Relaxed structures: W4Se5Te3

One point defect at a time was put into W4Se5Te3: Se-on-W antisite (site 2 of 4); Se-on-W antisite (site 4 of 4); Te interstitial. The perfect cell has 36 atoms. Its lattice was held, and the atoms relaxed.

W4Se5Te3 (P3m1), relaxed in PBE+D3(BJ) (VASP):
{"group": "P3m1", "cell": {"a": 3.36, "c": 26.311}, "sites": [["Se", "1a", 0, 0, 0.1967], ["Se", "1a", 0, 0, 0.6904], ["Se", "1b", "1/3", "2/3", 0.3111], ["Se", "1b", "1/3", "2/3", 0.4371], ["Se", "1b", "1/3", "2/3", 0.8044], ["Te", "1a", 0, 0, 0.0622], ["Te", "1a", 0, 0, 0.5559], ["Te", "1b", "1/3", "2/3", 0.939], ["W", "1a", 0, 0, 0.3741], ["W", "1a", 0, 0, 0.867], ["W", "1b", "1/3", "2/3", 0.1343], ["W", "1b", "1/3", "2/3", 0.6279]]}

A neutral Se-on-W antisite (site 2 of 4) in W4Se5Te3 (P3m1), 36-atom cell, relaxed in PBE+D3(BJ) (VASP):
36
Lattice="-5.0407 2.9102 0 -5.0407 -2.9102 0 0 0 26.3108" pbc="T T T"
Te -3.36 0.043 1.433
Te -5.146 -2.841 1.611
Te -6.615 0.069 1.611
W -4.848 0.946 3.558
W -1.872 0.946 3.558
Se -8.401 0.226 3.72
Se -6.416 -0.089 5.26
Se -0.304 -0.089 5.26
Se -3.36 0.055 5.36
Se -8.401 0.959 8.214
Se -5.037 0.963 8.226
Se -1.683 0.963 8.226
W -6.723 -0.005 9.878
W -3.36 -0.011 9.878
W -5.038 2.905 9.878
Se -8.401 0.963 11.536
Se -5.04 0.964 11.533
Se -1.68 0.964 11.533
Te -5.04 -2.888 14.61
Te -6.72 0.022 14.61
Te -3.36 0.022 14.611
W -6.72 -1.917 16.505
W -3.36 -1.917 16.505
W -5.04 0.993 16.505
Se -5.04 -2.886 18.146
Se -6.72 0.024 18.146
Se -3.36 0.024 18.145
Se -6.723 -1.881 21.081
Se -3.36 -1.876 21.081
Se -5.038 1.029 21.081
W -5.04 -2.849 22.718
W -6.721 0.061 22.718
W -3.36 0.061 22.729
Te -6.715 -1.875 24.617
Te -3.36 -1.887 24.621
Te -5.046 1.035 24.617

A neutral Se-on-W antisite (site 4 of 4) in W4Se5Te3 (P3m1), 36-atom cell, relaxed in PBE+D3(BJ) (VASP):
36
Lattice="-5.0407 2.9102 0 -5.0407 -2.9102 0 0 0 26.3108" pbc="T T T"
Te -6.745 -0.005 1.633
Te -3.384 -0.004 1.633
Te -0.024 -0.005 1.633
W -3.385 -1.945 3.527
W -5.065 0.965 3.527
W -1.705 0.965 3.527
Se -6.746 -0.005 5.169
Se -3.386 -0.006 5.169
Se -0.025 -0.005 5.168
Se -3.42 -1.966 8.124
Se -5.098 0.948 8.123
Se -1.736 0.945 8.123
W -6.78 -0.024 9.776
W -3.419 -0.025 9.776
W -0.058 -0.025 9.784
Se -3.414 -1.962 11.438
Se -5.1 0.94 11.435
Se -1.744 0.948 11.435
Te -0.079 -0.037 14.43
Te -6.748 -0.139 14.622
Te -3.502 0.06 14.622
W -1.577 0.806 16.573
W -5.139 1.155 16.573
Se -2.739 -1.572 16.719
Se -6.511 -0.223 18.268
Se -3.456 0.306 18.268
Se -0.073 -0.033 18.384
Se -6.725 -1.937 21.218
Se -3.362 -1.932 21.204
Se -5.048 0.979 21.218
W -5.041 -2.901 22.856
W -6.73 0.008 22.856
W -3.366 0.002 22.856
Te -6.727 -1.935 24.748
Te -5.047 0.976 24.748
Te -3.365 -1.934 24.754

A neutral Te interstitial in W4Se5Te3 (P3m1), 36-atom cell, relaxed in PBE+D3(BJ) (VASP) (doubtful: the cells may differ in a second way, such as a distortion that only some of them made, so their differences needn't come from the stated change):
37
Lattice="-5.0407 2.9102 0 -5.0407 -2.9102 0 0 0 26.3108" pbc="T T T"
Te -6.747 0.657 2.103
Te -3.331 0.658 2.103
Te -5.039 -2.292 2.572
W -6.908 -1.175 4.116
W -3.17 -1.175 4.116
W -5.039 1.37 4.099
Se -5.039 -2.28 5.586
Se -6.717 0.649 5.819
Se -3.361 0.649 5.819
Se -6.708 -1.412 8.413
Se -3.369 -1.412 8.413
Se -5.038 1.513 8.42
W -5.038 -2.379 10.062
W -6.721 0.529 10.052
W -3.356 0.529 10.052
Se -6.721 -1.412 11.694
Se -3.355 -1.412 11.694
Se -5.038 1.493 11.692
Te -5.037 -2.443 14.471
Te -6.714 0.464 14.474
Te -3.36 0.464 14.474
W -6.719 -1.482 16.348
W -3.355 -1.482 16.348
W -5.037 1.439 16.35
Se -5.037 -2.437 17.967
Se -6.707 0.45 17.962
Se -3.367 0.45 17.962
Se -8.398 -0.576 20.43
Se -1.675 -0.576 20.43
Se -5.036 -0.558 20.687
W -6.926 -1.673 22.138
W -3.147 -1.673 22.137
W -5.036 1.633 22.154
Te -5.036 -0.548 23.644
Te -8.372 -0.584 24.16
Te -1.701 -0.584 24.16
Te -5.038 -1.38 26.262
